Relaxed structures: Zr3W2

A uniaxial stress strained Zr3W2 along [001]. Positive strain is tensile. The atoms and the rest of the lattice relaxed, so that the only stress is the imposed one.

Zr3W2 (I4/mmm), relaxed in LDA (VASP):
{"group": "I4/mmm", "cell": {"a": 3.323, "c": 16.849}, "sites": [["W", "4e", 0, 0, 0.3993], ["Zr", "2a", 0, 0, 0], ["Zr", "4e", 0, 0, 0.1898]]}

Zr3W2 (I4/mmm), relaxed in OFR2 (VASP):
{"group": "I4/mmm", "cell": {"a": 3.361, "c": 17.154}, "sites": [["W", "4e", 0, 0, 0.3998], ["Zr", "2a", 0, 0, 0], ["Zr", "4e", 0, 0, 0.1883]]}

Zr3W2 (I4/mmm), relaxed in HSE03 (our DFT code):
{"group": "I4/mmm", "cell": {"a": 3.384, "c": 17.354}, "sites": [["W", "4e", 0, 0, 0.3993], ["Zr", "2a", 0, 0, 0], ["Zr", "4e", 0, 0, 0.185]]}

Zr3W2 (I4/mmm), -1.6% uniaxial strain along [001], relaxed in r2SCAN (our DFT code):
{"group": "I4/mmm", "cell": {"a": 3.405, "c": 17.002}, "sites": [["W", "4e", 0, 0, 0.3991], ["Zr", "2a", 0, 0, 0], ["Zr", "4e", 0, 0, 0.188]]}

Zr3W2 (I4/mmm), -1.6% uniaxial strain along [001], relaxed in PBEsol (our DFT code):
{"group": "I4/mmm", "cell": {"a": 3.362, "c": 16.769}, "sites": [["W", "4e", 0, 0, 0.3994], ["Zr", "2a", 0, 0, 0], ["Zr", "4e", 0, 0, 0.19]]}

Zr3W2 (I4/mmm), -1.6% uniaxial strain along [001], relaxed in r2SCAN+SOC (our DFT code):
{"group": "I4/mmm", "cell": {"a": 3.406, "c": 16.997}, "sites": [["W", "4e", 0, 0, 0.3993], ["Zr", "2a", 0, 0, 0], ["Zr", "4e", 0, 0, 0.1882]]}

Zr3W2 (I4/mmm), -1.6% uniaxial strain along [001], relaxed in OFR2 (VASP):
{"group": "I4/mmm", "cell": {"a": 3.38, "c": 16.88}, "sites": [["W", "4e", 0, 0, 0.3994], ["Zr", "2a", 0, 0, 0], ["Zr", "4e", 0, 0, 0.1889]]}

Zr3W2 (I4/mmm), -1.6% uniaxial strain along [001], relaxed in HSE03 (our DFT code):
{"group": "I4/mmm", "cell": {"a": 3.402, "c": 17.074}, "sites": [["W", "4e", 0, 0, 0.3988], ["Zr", "2a", 0, 0, 0], ["Zr", "4e", 0, 0, 0.186]]}

Zr3W2 (I4/mmm), -1.6% uniaxial strain along [001], relaxed in HSE06 (our DFT code):
{"group": "I4/mmm", "cell": {"a": 3.406, "c": 17.121}, "sites": [["W", "4e", 0, 0, 0.3987], ["Zr", "2a", 0, 0, 0], ["Zr", "4e", 0, 0, 0.1848]]}

Zr3W2 (I4/mmm), -0.8% uniaxial strain along [001], relaxed in r2SCAN (our DFT code):
{"group": "I4/mmm", "cell": {"a": 3.394, "c": 17.14}, "sites": [["W", "4e", 0, 0, 0.3995], ["Zr", "2a", 0, 0, 0], ["Zr", "4e", 0, 0, 0.1877]]}

Zr3W2 (I4/mmm), -0.8% uniaxial strain along [001], relaxed in PBEsol (our DFT code):
{"group": "I4/mmm", "cell": {"a": 3.353, "c": 16.905}, "sites": [["W", "4e", 0, 0, 0.3995], ["Zr", "2a", 0, 0, 0], ["Zr", "4e", 0, 0, 0.1897]]}

Zr3W2 (I4/mmm), -0.8% uniaxial strain along [001], relaxed in r2SCAN+SOC (our DFT code):
{"group": "I4/mmm", "cell": {"a": 3.395, "c": 17.135}, "sites": [["W", "4e", 0, 0, 0.3996], ["Zr", "2a", 0, 0, 0], ["Zr", "4e", 0, 0, 0.188]]}

Zr3W2 (I4/mmm), -0.8% uniaxial strain along [001], relaxed in OFR2 (VASP):
{"group": "I4/mmm", "cell": {"a": 3.37, "c": 17.017}, "sites": [["W", "4e", 0, 0, 0.3996], ["Zr", "2a", 0, 0, 0], ["Zr", "4e", 0, 0, 0.1887]]}

Zr3W2 (I4/mmm), -0.8% uniaxial strain along [001], relaxed in HSE03 (our DFT code):
{"group": "I4/mmm", "cell": {"a": 3.393, "c": 17.213}, "sites": [["W", "4e", 0, 0, 0.399], ["Zr", "2a", 0, 0, 0], ["Zr", "4e", 0, 0, 0.1856]]}

Zr3W2 (I4/mmm), -0.8% uniaxial strain along [001], relaxed in HSE06 (our DFT code):
{"group": "I4/mmm", "cell": {"a": 3.396, "c": 17.26}, "sites": [["W", "4e", 0, 0, 0.399], ["Zr", "2a", 0, 0, 0], ["Zr", "4e", 0, 0, 0.1844]]}

Zr3W2 (I4/mmm), +0.8% uniaxial strain along [001], relaxed in r2SCAN (our DFT code):
{"group": "I4/mmm", "cell": {"a": 3.375, "c": 17.417}, "sites": [["W", "4e", 0, 0, 0.4001], ["Zr", "2a", 0, 0, 0], ["Zr", "4e", 0, 0, 0.1869]]}

Zr3W2 (I4/mmm), +0.8% uniaxial strain along [001], relaxed in PBEsol (our DFT code):
{"group": "I4/mmm", "cell": {"a": 3.336, "c": 17.178}, "sites": [["W", "4e", 0, 0, 0.3999], ["Zr", "2a", 0, 0, 0], ["Zr", "4e", 0, 0, 0.189]]}

Zr3W2 (I4/mmm), +0.8% uniaxial strain along [001], relaxed in r2SCAN+SOC (our DFT code):
{"group": "I4/mmm", "cell": {"a": 3.376, "c": 17.411}, "sites": [["W", "4e", 0, 0, 0.4002], ["Zr", "2a", 0, 0, 0], ["Zr", "4e", 0, 0, 0.1872]]}

Zr3W2 (I4/mmm), +0.8% uniaxial strain along [001], relaxed in OFR2 (VASP):
{"group": "I4/mmm", "cell": {"a": 3.352, "c": 17.291}, "sites": [["W", "4e", 0, 0, 0.4001], ["Zr", "2a", 0, 0, 0], ["Zr", "4e", 0, 0, 0.1879]]}

Zr3W2 (I4/mmm), +0.8% uniaxial strain along [001], relaxed in HSE03 (our DFT code):
{"group": "I4/mmm", "cell": {"a": 3.377, "c": 17.491}, "sites": [["W", "4e", 0, 0, 0.3997], ["Zr", "2a", 0, 0, 0], ["Zr", "4e", 0, 0, 0.1843]]}

Zr3W2 (I4/mmm), +0.8% uniaxial strain along [001], relaxed in HSE06 (our DFT code):
{"group": "I4/mmm", "cell": {"a": 3.381, "c": 17.539}, "sites": [["W", "4e", 0, 0, 0.3999], ["Zr", "2a", 0, 0, 0], ["Zr", "4e", 0, 0, 0.183]]}

Zr3W2 (I4/mmm), +1.6% uniaxial strain along [001], relaxed in r2SCAN (our DFT code):
{"group": "I4/mmm", "cell": {"a": 3.367, "c": 17.555}, "sites": [["W", "4e", 0, 0, 0.4004], ["Zr", "2a", 0, 0, 0], ["Zr", "4e", 0, 0, 0.1865]]}

Zr3W2 (I4/mmm), +1.6% uniaxial strain along [001], relaxed in PBEsol (our DFT code):
{"group": "I4/mmm", "cell": {"a": 3.328, "c": 17.314}, "sites": [["W", "4e", 0, 0, 0.4001], ["Zr", "2a", 0, 0, 0], ["Zr", "4e", 0, 0, 0.1886]]}

Zr3W2 (I4/mmm), +1.6% uniaxial strain along [001], relaxed in LDA (VASP):
{"group": "I4/mmm", "cell": {"a": 3.306, "c": 17.119}, "sites": [["W", "4e", 0, 0, 0.3997], ["Zr", "2a", 0, 0, 0], ["Zr", "4e", 0, 0, 0.1892]]}

Zr3W2 (I4/mmm), +1.6% uniaxial strain along [001], relaxed in r2SCAN+SOC (our DFT code):
{"group": "I4/mmm", "cell": {"a": 3.368, "c": 17.549}, "sites": [["W", "4e", 0, 0, 0.4005], ["Zr", "2a", 0, 0, 0], ["Zr", "4e", 0, 0, 0.1868]]}

Zr3W2 (I4/mmm), +1.6% uniaxial strain along [001], relaxed in OFR2 (VASP):
{"group": "I4/mmm", "cell": {"a": 3.344, "c": 17.429}, "sites": [["W", "4e", 0, 0, 0.4004], ["Zr", "2a", 0, 0, 0], ["Zr", "4e", 0, 0, 0.1875]]}

Zr3W2 (I4/mmm), +1.6% uniaxial strain along [001], relaxed in HSE03 (our DFT code):
{"group": "I4/mmm", "cell": {"a": 3.37, "c": 17.629}, "sites": [["W", "4e", 0, 0, 0.4001], ["Zr", "2a", 0, 0, 0], ["Zr", "4e", 0, 0, 0.1835]]}

Zr3W2 (I4/mmm), +1.6% uniaxial strain along [001], relaxed in HSE06 (our DFT code):
{"group": "I4/mmm", "cell": {"a": 3.375, "c": 17.678}, "sites": [["W", "4e", 0, 0, 0.4004], ["Zr", "2a", 0, 0, 0], ["Zr", "4e", 0, 0, 0.1822]]}

Zr3W2 (I4/mmm), +1.6% uniaxial strain along [001], other dimensions held, relaxed in r2SCAN (our DFT code):
{"group": "I4/mmm", "cell": {"a": 3.384, "c": 17.555}, "sites": [["W", "4e", 0, 0, 0.4004], ["Zr", "2a", 0, 0, 0], ["Zr", "4e", 0, 0, 0.1859]]}

Zr3W2 (I4/mmm), +1.6% uniaxial strain along [001], other dimensions held, relaxed in PBEsol (our DFT code):
{"group": "I4/mmm", "cell": {"a": 3.344, "c": 17.314}, "sites": [["W", "4e", 0, 0, 0.4002], ["Zr", "2a", 0, 0, 0], ["Zr", "4e", 0, 0, 0.1883]]}

Zr3W2 (I4/mmm), +1.6% uniaxial strain along [001], other dimensions held, relaxed in r2SCAN+SOC (our DFT code):
{"group": "I4/mmm", "cell": {"a": 3.385, "c": 17.549}, "sites": [["W", "4e", 0, 0, 0.4006], ["Zr", "2a", 0, 0, 0], ["Zr", "4e", 0, 0, 0.1863]]}

Zr3W2 (I4/mmm), +1.6% uniaxial strain along [001], other dimensions held, relaxed in OFR2 (VASP):
{"group": "I4/mmm", "cell": {"a": 3.361, "c": 17.429}, "sites": [["W", "4e", 0, 0, 0.4004], ["Zr", "2a", 0, 0, 0], ["Zr", "4e", 0, 0, 0.1871]]}

Zr3W2 (I4/mmm), +1.6% uniaxial strain along [001], other dimensions held, relaxed in HSE03 (our DFT code):
{"group": "I4/mmm", "cell": {"a": 3.385, "c": 17.629}, "sites": [["W", "4e", 0, 0, 0.4002], ["Zr", "2a", 0, 0, 0], ["Zr", "4e", 0, 0, 0.1831]]}

Zr3W2 (I4/mmm), +1.6% uniaxial strain along [001], other dimensions held, relaxed in HSE06 (our DFT code):
{"group": "I4/mmm", "cell": {"a": 3.389, "c": 17.678}, "sites": [["W", "4e", 0, 0, 0.4004], ["Zr", "2a", 0, 0, 0], ["Zr", "4e", 0, 0, 0.1819]]}
